Computed properties of Bi2TaNbO8 (P-1)

This crystal was derived from InTaO4 (P2/c) by replacing In by Bi, then making a 2 + 2 superlattice of Ta and Nb (001) planes.

We optimised the atoms and lattice with plane-wave r2SCAN in VASP, keeping the symmetry. We then ran the hybrid HSE06 (VASP) on the result. For comparison we relaxed it with PBEsol (VASP).

Computing times, on virtual CPUs of a shared Intel Xeon server
Method | k-points | One run
r2SCAN (VASP) | 4×4×2 | not given
r2SCAN (GPAW) | 4×4×2 | 55 min on 8 CPUs
PBEsol (VASP) | 4×4×2 | not given
mTASK (VASP) | 4×4×2 | not given
DD-r2SCANH (VASP) | 3×2×1 | not given
HSE06 (VASP) | 3×2×1 | not given
One run is the wall time to compute the 24-atom cell from scratch, at fixed geometry with those k-points, plus any analysis of its bands, orbitals and charges, which differs between methods. One run of DD-r2SCANH (VASP) leaves out the run for its permittivity.

Spin-orbit coupling is left out of the properties listed below, though the crystal holds Bi.

data_Bi2TaNbO8
_symmetry_space_group_name_H-M 'P-1'
_symmetry_Int_Tables_number 2
_cell_length_a 5.273
_cell_length_b 5.652
_cell_length_c 10.784
_cell_angle_alpha 89.99
_cell_angle_beta 83.62
_cell_angle_gamma 89.99
loop_
_atom_site_label
_atom_site_fract_x
_atom_site_fract_y
_atom_site_fract_z
O1 0.7503 0.0989 0.058
O2 0.7474 0.1 0.5575
O3 0.2518 0.1003 0.1925
O4 0.2506 0.0977 0.692
O5 0.7171 0.426 0.256
O6 0.2899 0.5729 0.2439
O7 0.2853 0.4265 0.4951
O8 0.7118 0.5746 0.0073
Bi1 0.0013 0.2221 0.3746
Bi2 0.0014 0.7847 0.1248
Nb1 0.4976 0.3167 0.6244
Ta1 0.5021 0.3233 0.1256

Property | Method and value
Band gap (eV) | r2SCAN gives 2.72, HSE06 gives 3.51, PBEsol gives 2.40
Formation energy (eV/atom) | r2SCAN gives −2.384, PBEsol gives −2.268
Volume per atom (Å³) | r2SCAN gives 13.31, PBEsol gives 13.12
Harmonic-mean hole mass (m_e) | r2SCAN gives 0.87, PBEsol gives 0.88

In r2SCAN the gap is nearly direct in this ordered cell; the valence edge is mainly O p and Bi s; the conduction edge is mainly Nb d.

At 0 K, the machine-learned potential MACE-MPA-0 finds no imaginary vibration in a supercell of 48 atoms.